Relaxed structures: Ga3S4

One point defect at a time was put into Ga3S4: S vacancy; Ga vacancy (4-fold site); H interstitial. The perfect cell has 28 atoms. Its lattice was held, and the atoms relaxed.

Ga3S4 (I41/amd), relaxed in PBEsol (VASP):
{"group": "I4_1/amd", "origin": 2, "cell": {"a": 7.203, "c": 10.186}, "sites": [["Ga", "4a", 0, 0.25, 0.875], ["Ga", "8d", 0, 0, 0.5], ["S", "16h", 0, 0.0129, 0.2566]]}

A neutral S vacancy in Ga3S4 (I41/amd), 28-atom cell, relaxed in PBEsol (VASP):
27
Lattice="5.0932 0 5.0932 5.0932 0 -5.0932 0 10.1863 0" pbc="T T T"
Ga 5.051 0.025 -4.967
Ga 6.05 6.582 -3.8
S 3.676 1.322 -3.658
Ga 2.625 7.697 -2.54
S 6.499 6.468 -1.504
S 3.764 3.736 -1.397
S 1.315 1.349 -1.284
Ga 1.333 3.836 -1.304
Ga 6.524 8.944 -1.305
S 6.276 1.222 -1.161
Ga 3.783 1.295 -1.158
S 1.366 6.323 -1.143
S 3.979 8.916 -1.148
Ga 4.87 5.412 0.07
S 8.852 6.289 1.074
S 3.814 1.176 1.238
S 1.198 3.977 1.176
Ga 4.067 7.749 1.169
S 6.29 8.916 1.2
Ga 6.197 1.343 1.348
S 6.421 3.773 1.34
Ga 8.861 3.757 1.252
S 1.433 8.897 1.315
Ga 2.542 2.588 2.53
Ga 3.877 6.537 3.585
S 3.835 9.013 3.765
S 3.917 3.906 3.873

A neutral Ga vacancy (4-fold site) in Ga3S4 (I41/amd), 28-atom cell, relaxed in PBEsol (VASP):
{"group": "P-4m2", "cell": {"a": 7.203, "c": 10.186}, "sites": [["Ga", "1c", 0.5, 0.5, 0.5], ["Ga", "2g", 0, 0.5, 0.2445], ["Ga", "4j", 0, 0.2491, 0.6348], ["Ga", "4k", 0.2268, 0.5, 0.8765], ["S", "4j", 0, 0.2366, 0.3848], ["S", "4j", 0, 0.2606, 0.8654], ["S", "4k", 0.2384, 0.5, 0.6292], ["S", "4k", 0.2696, 0.5, 0.1176]]}

A neutral H interstitial in Ga3S4 (I41/amd), 28-atom cell, relaxed in PBEsol (VASP):
29
Lattice="5.0932 0 5.0932 5.0932 0 -5.0932 0 10.1863 0" pbc="T T T"
Ga 5.044 0.043 -5.033
S 3.945 6.311 -3.932
Ga 3.836 3.83 -3.824
S 3.721 1.353 -3.707
Ga 2.622 7.623 -2.609
Ga 7.393 2.79 -2.287
S 3.681 3.724 -1.369
S 6.512 6.54 -1.406
S 1.312 1.332 -1.298
Ga 1.292 3.83 -1.281
H 6.374 3.837 -1.267
S 1.266 6.328 -1.253
Ga 6.378 8.918 -1.274
Ga 3.774 1.258 -1.159
S 3.895 8.973 -1.21
S 6.25 1.112 -1.143
Ga 5.328 4.913 -0.222
S 1.195 3.938 1.109
Ga 1.395 6.404 1.209
S 6.316 8.972 1.21
S 3.815 1.25 1.292
Ga 6.268 1.256 1.332
S 3.852 6.416 1.254
S 1.351 8.875 1.333
Ga 3.831 8.935 1.274
S 6.475 3.724 1.425
Ga 3.897 6.405 3.712
S 3.772 8.875 3.755
S 3.996 3.938 3.91
